Computed properties of Al8Te2Se5S (Pm)

Al8Te2Se5S was built from Ga8Te2Se5S (Pm; itself made from GaSe by substitution) by replacing Ga by Al.

Method
Structure relaxed by PBE+D3(BJ) in the program VASP. Also run on that structure: the hybrid HSE06 (VASP).

Computing times, on virtual CPUs of a shared server
Method | k-points | One run
PBE+D3(BJ) (VASP) | 4×6×2 | 3.2 min on 2 CPUs
HSE06 (VASP) | 2×4×1 | 12 min on 2 CPUs
One run is the wall time to compute the 16-atom cell from scratch, at fixed geometry with those k-points, plus any analysis of its bands, orbitals and charges, which differs between methods.

Spin-orbit coupling is left out of the properties listed below, though the crystal holds Te. The formation energy's elemental references include the S8 molecule.

Structure
The crystal is monoclinic (Pm). Its primitive cell in fractional coordinates:
a, b, c = 6.553, 3.797, 16.592 Å; α, β, γ = 90°, 90.45°, 90°
S 0.6595 0.5 0.6117
Al 0.3306 0.5 0.8248
Al 0.1674 0 0.3269
Al 0.1772 0 0.173
Al 0.3335 0.5 0.6707
Al 0.827 0 0.8251
Al 0.6807 0.5 0.3284
Al 0.6646 0.5 0.1746
Al 0.819 0 0.6706
Se 0.164 0 0.8932
Se 0.1576 0 0.6033
Se 0.3367 0.5 0.1041
Se 0.8423 0 0.3975
Se 0.6638 0.5 0.8947
Te 0.3415 0.5 0.4125
Te 0.8346 0 0.0888

Properties
Band gap (eV): PBE+D3(BJ) gives 0.99, HSE06 gives 1.66
Formation energy (eV/atom): PBE+D3(BJ) gives −0.569
Volume per atom (Å³): PBE+D3(BJ) gives 25.80
Harmonic-mean hole mass (m_e): PBE+D3(BJ) gives 0.41

In PBE+D3(BJ) the gap is direct; the valence edge is mainly Se p and Te p.